Relaxed structures: CoAgCu

Hydrostatic pressure was applied to CoAgCu. The atoms and the lattice relaxed at each pressure.

CoAgCu (Imm2), at 1.5 GPa, spin-polarized, relaxed in PBEsol (VASP):
{"group": "Imm2", "cell": {"a": 2.619, "b": 3.576, "c": 8.194}, "sites": [["Ag", "2a", 0, 0, 0], ["Co", "2a", 0, 0, 0.3229], ["Cu", "2a", 0, 0, 0.6772]]}

CoAgCu (Imm2), at 3 GPa, spin-polarized, relaxed in PBEsol (VASP):
{"group": "Imm2", "cell": {"a": 2.613, "b": 3.568, "c": 8.16}, "sites": [["Ag", "2a", 0, 0, 0], ["Co", "2a", 0, 0, 0.3231], ["Cu", "2a", 0, 0, 0.6769]]}

CoAgCu (Imm2), at 6 GPa, spin-polarized, relaxed in PBEsol (VASP):
{"group": "Imm2", "cell": {"a": 2.6, "b": 3.551, "c": 8.098}, "sites": [["Ag", "2a", 0, 0, 0], ["Co", "2a", 0, 0, 0.3235], ["Cu", "2a", 0, 0, 0.6765]]}
